Crystal record: Po3SeS5 (P1)

Po3SeS5 was derived from TeSe2 (P1) by replacing Te by Po, then replacing 83.3% of the Se by S in an ordered pattern.

We optimised the atoms and lattice with plane-wave r2SCAN+D3(BJ) in our DFT code. For comparison we relaxed it with the hybrid HSE06+D3(BJ) (our DFT code) and rVV10 (our DFT code).

Computing times, on virtual CPUs of a shared AMD EPYC server
Method | k-points | One run
r2SCAN+D3(BJ) (our DFT code) | 4×4×4 | 2.7 min on 1 CPU
rVV10 (our DFT code) | 4×4×4 | 2.3 min on 1 CPU
SCAN (VASP) | 4×4×4 | not given
HSE06+D3(BJ) (our DFT code) | 3×3×3 | 2.7 min on 2 CPUs
One run is the wall time to compute the 9-atom cell from scratch, at fixed geometry with those k-points, plus any analysis of its bands, orbitals and charges, which differs between methods. Semilocal runs correct the energies, forces and stresses of HSE06+D3(BJ) (our DFT code) for a coarse k-mesh, and a single run's time leaves them out.

The formation energy's elemental references include the S8 molecule. Spin-orbit coupling splits the 6p bands of Po by 2 eV or more, so the gaps, masses and densities of states of a method without it are rough. HSE06+D3(BJ) (our DFT code): In tests on layered crystals, this functional made a layer's own lattice about 1% too small, and put the layers about 3% too close. The HSE06+D3(BJ) k-mesh is coarse, which can put its gap about 0.05 eV off.

data_Po3SeS5
_symmetry_space_group_name_H-M 'P1'
_symmetry_Int_Tables_number 1
_cell_length_a 6.422
_cell_length_b 6.73
_cell_length_c 6.929
_cell_angle_alpha 74.35
_cell_angle_beta 65.12
_cell_angle_gamma 66.37
loop_
_atom_site_label
_atom_site_fract_x
_atom_site_fract_y
_atom_site_fract_z
S1 0.7942 0.5365 0.4102
S2 0.1282 0.886 0.7366
S3 0.4732 0.2028 0.0661
S4 0.6965 0.2556 0.4975
Se1 0.0354 0.5723 0.8478
S5 0.3718 0.923 0.1597
Po1 0.9168 0.0661 0.1138
Po2 0.2502 0.3932 0.4519
Po3 0.5798 0.7298 0.7858

At 0 K, r2SCAN+D3(BJ) finds no imaginary vibration at the zone centre, though HSE06+D3(BJ) finds a vibration that is very soft or unstable. Its r2SCAN+D3(BJ) energy of mixing from PoSe2 and PoS2 in the C2/m structure is +4 meV/atom.

Property | r2SCAN+D3(BJ) | HSE06+D3(BJ) | rVV10
Band gap (eV) | 1.15 | 1.40 | 0.69
Formation energy (eV/atom) | −0.069 | −0.082 | −0.092
Volume per atom (Å³) | 27.45 | 25.35 | 27.66
Bulk modulus (GPa) | n/a | n/a | 31

In r2SCAN+D3(BJ) the gap is indirect; the valence edge is mainly S p; the conduction edge is mainly Po p.